Relaxed structures: WO3

One point defect at a time was put into WO3: O vacancy (site 1 of 6); O vacancy (site 3 of 6); W vacancy (site 1 of 2). The perfect cell has 32 atoms. Its lattice was held, and the atoms relaxed.

A neutral O vacancy (site 1 of 6) in WO3 (P21/c), 32-atom cell, spin-polarized, relaxed in PBEsol (VASP) (doubtful: the result may have an error that comes from the set-up or the analysis):
31
Lattice="0 -7.498 0 -7.6151 0 0.015 0.0395 0 -7.698" pbc="T T T"
O -7.568 -1.716 -7.676
O -3.776 -1.915 -7.622
O -0.098 -3.77 -5.991
O -1.878 -5.734 -5.879
W -3.897 -5.637 -5.945
O -5.778 -5.532 -5.948
W -7.508 -1.874 -5.843
O -3.904 -0.003 -5.793
O -3.703 -3.774 -5.726
O -5.679 -1.979 -5.714
O -1.851 -1.78 -5.718
O -7.503 -7.457 -5.648
W -0.073 -5.606 -5.649
W -3.695 -1.886 -5.588
O -3.793 -5.663 -3.897
O -7.561 -5.36 -3.836
O 0.013 -1.999 -3.82
O -3.778 -1.852 -3.774
W -3.674 -5.633 -2.063
O -0.11 -7.447 -1.995
W -7.49 -5.599 -2.035
W -0.068 -1.878 -1.972
O -5.679 -5.768 -1.904
O -1.811 -5.487 -1.917
O -3.912 -3.764 -1.943
O -1.897 -2.011 -1.864
O -5.724 -1.743 -1.867
O -3.634 -0.003 -1.881
O -7.446 -3.775 -1.666
W -3.881 -1.884 -1.74
O -3.799 -5.602 -0.059

A neutral O vacancy (site 3 of 6) in WO3 (P21/c), 32-atom cell, spin-polarized, relaxed in PBEsol (VASP):
31
Lattice="0 -7.498 0 -7.6151 0 0.015 0.0395 0 -7.698" pbc="T T T"
O -3.755 -1.991 -7.654
O 0.034 -5.747 -7.612
W -3.707 -5.634 -5.918
W -0.039 -1.93 -5.932
O -3.823 -0.003 -5.901
O -1.826 -5.749 -5.778
O -0.036 -3.75 -5.788
O -5.739 -1.83 -5.769
O -1.86 -1.744 -5.789
O -5.703 -5.673 -5.749
O -3.742 -3.75 -5.661
W -7.533 -5.566 -5.614
W -3.853 -1.859 -5.627
O -3.794 -5.737 -3.891
O -7.584 -1.761 -3.933
O 0.005 -5.727 -3.839
O -3.78 -1.758 -3.822
W -3.895 -5.624 -2.075
W -7.508 -1.858 -2.095
O -3.915 -3.742 -2.042
O -5.74 -5.738 -1.917
O -1.912 -5.504 -1.9
O -7.49 -3.75 -1.912
O -1.853 -1.994 -1.935
O -5.68 -1.759 -1.94
O -0.116 -0.002 -1.935
O -3.678 -7.492 -1.807
W -0.082 -5.637 -1.752
W -3.694 -1.877 -1.771
O -3.82 -5.507 -0.025
O -7.606 -1.76 -0.008

A neutral W vacancy (site 1 of 2) in WO3 (P21/c), 32-atom cell, relaxed in PBEsol (VASP):
31
Lattice="0 -7.498 0 -7.6151 0 0.015 0.0395 0 -7.698" pbc="T T T"
O -7.528 -5.649 -7.584
O -3.768 -2.145 -7.606
O -4.383 -5.543 -7.37
O -3.471 -7.351 -6.542
O -4.453 -6.51 -6.539
W -0.063 -1.735 -5.931
O -7.383 -3.662 -5.848
O -1.901 -1.923 -5.765
O -5.679 -1.57 -5.754
O -0.087 -7.363 -5.672
O -2.008 -5.287 -5.729
W -0.319 -5.443 -5.592
W -3.917 -2.097 -5.528
O -4.156 -3.776 -5.376
O -3.79 -6.073 -3.856
O -7.587 -1.908 -3.861
O -0.017 -5.438 -3.789
O -3.757 -1.652 -3.756
W -3.745 -5.777 -2.179
W -7.486 -1.765 -2.078
O -0.075 -7.438 -2.013
O -3.874 -3.81 -2.048
O -5.705 -5.66 -1.865
O -1.876 -1.935 -1.873
O -5.682 -1.802 -1.906
O -1.915 -5.565 -1.827
O -7.575 -3.683 -1.763
W -7.56 -5.52 -1.702
W -3.68 -1.995 -1.718
O -3.778 -0.029 -1.57
O -0.007 -1.685 -0.021
